Relaxed structures: SrTaP2Cl

Biaxial strain was applied to SrTaP2Cl in the (001) plane. Positive strain is tensile. Indices refer to the conventional cell of the ordered crystal (Ima2). The atoms and the rest of the lattice relaxed, so that the only stress is the imposed one.

SrTaP2Cl (Ima2), +1.2% biaxial strain in the (001) plane, relaxed in PBEsol (VASP):
{"group": "Ima2", "cell": {"a": 9.87, "b": 7.023, "c": 6.612}, "sites": [["Cl", "4b", 0.25, 0.6782, 0.591], ["P", "4a", 0, 0, 0.7359], ["P", "4b", 0.25, 0.2234, 0.4559], ["Sr", "4a", 0, 0, 0.2407], ["Ta", "4b", 0.25, 0.0238, 0.7265]]}

SrTaP2Cl (Ima2), +2.4% biaxial strain in the (001) plane, relaxed in PBEsol (VASP):
{"group": "Ima2", "cell": {"a": 9.987, "b": 7.107, "c": 6.5}, "sites": [["Cl", "4b", 0.25, 0.6774, 0.5936], ["P", "4a", 0, 0, 0.7349], ["P", "4b", 0.25, 0.2249, 0.4566], ["Sr", "4a", 0, 0, 0.2381], ["Ta", "4b", 0.25, 0.0219, 0.7267]]}

SrTaP2Cl (Ima2), +3.6% biaxial strain in the (001) plane, relaxed in PBEsol (VASP):
{"group": "Ima2", "cell": {"a": 10.104, "b": 7.19, "c": 6.388}, "sites": [["Cl", "4b", 0.25, 0.6766, 0.5964], ["P", "4a", 0, 0, 0.7336], ["P", "4b", 0.25, 0.2267, 0.4573], ["Sr", "4a", 0, 0, 0.2357], ["Ta", "4b", 0.25, 0.0201, 0.7269]]}

SrTaP2Cl (Ima2), +3.6% biaxial strain in the (001) plane, other dimensions held, relaxed in PBEsol (VASP):
{"group": "Ima2", "cell": {"a": 10.104, "b": 7.19, "c": 6.724}, "sites": [["Cl", "4b", 0.25, 0.684, 0.5959], ["P", "4a", 0, 0, 0.7342], ["P", "4b", 0.25, 0.2262, 0.4589], ["Sr", "4a", 0, 0, 0.235], ["Ta", "4b", 0.25, 0.0288, 0.726]]}
